Relaxed structures: Ge4SSe3

A uniaxial stress strained Ge4SSe3 along [010]. Positive strain is tensile. Indices refer to the conventional cell of the ordered crystal (Pm). The atoms and the rest of the lattice relaxed, so that the only stress is the imposed one.

Ge4SSe3 (Pm), -0.75% uniaxial strain along [010], relaxed in rev-vdW-DF2 (VASP):
{"group": "Pm", "cell": {"a": 4.403, "b": 3.811, "c": 10.873, "beta": 90.36}, "sites": [["Ge", "1a", 0.6104, 0, 0.6181], ["Ge", "1a", 0.8957, 0, 0.1306], ["Ge", "1b", 0.1169, 0.5, 0.8775], ["Ge", "1b", 0.3619, 0.5, 0.3805], ["S", "1a", 0.0016, 0, 0.3512], ["Se", "1a", 0.5102, 0, 0.8525], ["Se", "1b", 0.0046, 0.5, 0.6418], ["Se", "1b", 0.4988, 0.5, 0.1479]]}

Ge4SSe3 (Pm), -1.5% uniaxial strain along [010], relaxed in rev-vdW-DF2 (VASP):
{"group": "Pm", "cell": {"a": 4.435, "b": 3.782, "c": 10.866, "beta": 90.36}, "sites": [["Ge", "1a", 0.6123, 0, 0.6177], ["Ge", "1a", 0.8934, 0, 0.13], ["Ge", "1b", 0.119, 0.5, 0.878], ["Ge", "1b", 0.3601, 0.5, 0.381], ["S", "1a", 0.0015, 0, 0.3509], ["Se", "1a", 0.5103, 0, 0.8522], ["Se", "1b", 0.0047, 0.5, 0.6421], ["Se", "1b", 0.4987, 0.5, 0.1482]]}

Ge4SSe3 (Pm), -2.25% uniaxial strain along [010], relaxed in rev-vdW-DF2 (VASP):
{"group": "Pm", "cell": {"a": 4.47, "b": 3.753, "c": 10.865, "beta": 90.39}, "sites": [["Ge", "1a", 0.6145, 0, 0.6172], ["Ge", "1a", 0.8908, 0, 0.1297], ["Ge", "1b", 0.1219, 0.5, 0.8783], ["Ge", "1b", 0.3575, 0.5, 0.3814], ["S", "1a", 0.0009, 0, 0.3506], ["Se", "1a", 0.511, 0, 0.8518], ["Se", "1b", 0.0049, 0.5, 0.6423], ["Se", "1b", 0.4984, 0.5, 0.1486]]}

Ge4SSe3 (Pm), -2.25% uniaxial strain along [010], other dimensions held, relaxed in rev-vdW-DF2 (VASP):
{"group": "Pm", "cell": {"a": 4.371, "b": 3.753, "c": 10.88, "beta": 90.36}, "sites": [["Ge", "1a", 0.6087, 0, 0.6177], ["Ge", "1a", 0.8973, 0, 0.13], ["Ge", "1b", 0.1157, 0.5, 0.8781], ["Ge", "1b", 0.363, 0.5, 0.381], ["S", "1a", 0.998, 0, 0.3512], ["Se", "1a", 0.5138, 0, 0.8526], ["Se", "1b", 0.008, 0.5, 0.6418], ["Se", "1b", 0.4956, 0.5, 0.1478]]}
